Crystal record: CoNiTiSnO6 (R3)

This crystal was modelled from Ni2TiSnO6 (R3; itself made from NiTiO3 by substitution) by replacing 50% of the Ni by Co in an ordered pattern.

We optimised the atoms and lattice with plane-wave PBEsol in VASP, keeping the symmetry. For comparison we relaxed it with the machine-learned potential MACE-MPA-0.

Computing times, on virtual CPUs of a shared server
Method | k-points | One run
PBEsol (VASP) | 8×8×8 | 3.5 min on 16 CPUs
MACE-MPA-0 | n/a | under 1 s on 1 CPU
One run is the wall time to compute the 10-atom cell from scratch, at fixed geometry with those k-points, plus any analysis of its bands, orbitals and charges, which differs between methods.

Bulk CoNiTiSnO6 was computed with parallel spins. At its relaxed geometry under PBEsol, one antiparallel start ends within 15 meV per magnetic atom, so the true order is left open.

data_CoNiTiSnO6
_symmetry_space_group_name_H-M 'R3'
_symmetry_Int_Tables_number 146
_cell_length_a 5.144
_cell_length_b 5.144
_cell_length_c 13.749
_cell_angle_alpha 90
_cell_angle_beta 90
_cell_angle_gamma 120
loop_
_atom_site_label
_atom_site_fract_x
_atom_site_fract_y
_atom_site_fract_z
O1 0.3195 0.0201 0.2495
O2 0.6547 0.0327 0.0846
Ti1 0 0 0.8569
Co1 0 0 0.6468
Ni1 0 0 0.3515
Sn1 0 0 0.1424

Property | Method and value
Band gap (eV) | PBEsol gives 0.07
Formation energy (eV/atom) | PBEsol gives −1.675
Spin moment per atom (μB) | PBEsol gives 0.50
Volume per atom (Å³) | PBEsol gives 10.50, MACE-MPA-0 gives 11.10
Bulk modulus (GPa) | MACE-MPA-0 gives 175

The PBEsol gap is so narrow that the bands may be crossed or inverted.

At 0 K, MACE-MPA-0 finds no imaginary vibration in a supercell of 80 atoms. Its PBEsol energy of mixing from Ni2TiSnO6 and Co2TiSnO6 in the R3 structure is +8 meV/atom.